Tetragonal SnSi7C8 from first principles

The starting structure is that of SiC (F-43m), with 1/8 of the Si replaced by Sn in one ordered arrangement.

The geometry is from r2SCAN (our DFT code, 500 eV cutoff) under symmetry constraints. Single-point runs followed with the hybrid HSE06 (VASP).

Computing times, on virtual CPUs of a shared AMD EPYC server
Method | k-points | One run
r2SCAN (our DFT code) | 8×8×2 | 56 s on 1 CPU
r2SCAN+rVV10 (our DFT code) | 8×8×2 | 36 s on 1 CPU
TASK (GPAW) | 8×8×2 | not given
HSE06 (VASP) | 5×5×1 | not given
DD-RSH-CAM (VASP) | 5×5×1 | not given
One run is the wall time to compute the 16-atom cell from scratch, at fixed geometry with those k-points, plus any analysis of its bands, orbitals and charges, which differs between methods. One run of DD-RSH-CAM (VASP) leaves out the run for its permittivity.

The formation energy's elemental references include diamond-cubic C. For the thermal conductivity, force constants were fitted to randomly displaced supercells, with k-meshes of their own, for the phonons' Boltzmann equation with three-phonon, four-phonon and isotope scattering. The crystal is perfect, ordered and at its 0 K volume, and conduction and scattering by electrons are left out. With r2SCAN or PBEsol, half of about 90 measured crystals came within a fifth and nine in ten within a factor of 2, not counting the softest and most anharmonic, for which no value is given. A random alloy can conduct several times less than an ordered one, and tens of times less if its masses differ widely. A learned potential lacks long-range dipole forces, and is typically 10 to 25% from DFT.

Property | Method and value
Band gap (eV) | r2SCAN gives 1.39, HSE06 gives 1.92
Formation energy (eV/atom) | r2SCAN gives −0.169
Volume per atom (Å³) | r2SCAN gives 10.96
Mean lattice thermal conductivity at 300 K (W/(m K)) | r2SCAN gives 169

In r2SCAN the gap is nearly direct; the valence edge is mainly C p; the conduction edge is mainly Si p and C s.

At 0 K, r2SCAN finds no imaginary vibration at the zone centre.

data_SnSi7C8
_symmetry_space_group_name_H-M 'P-4m2'
_symmetry_Int_Tables_number 115
_cell_length_a 3.136
_cell_length_b 3.136
_cell_length_c 17.83
_cell_angle_alpha 90
_cell_angle_beta 90
_cell_angle_gamma 90
loop_
_atom_site_label
_atom_site_fract_x
_atom_site_fract_y
_atom_site_fract_z
C1 0 0.5 0.0603
C2 0.5 0 0.181
C3 0 0.5 0.3018
C4 0.5 0 0.4204
Si1 0 0 0.2414
Si2 0.5 0.5 0.3623
Si3 0.5 0.5 0.1207
Si4 0 0 0
Sn1 0 0 0.5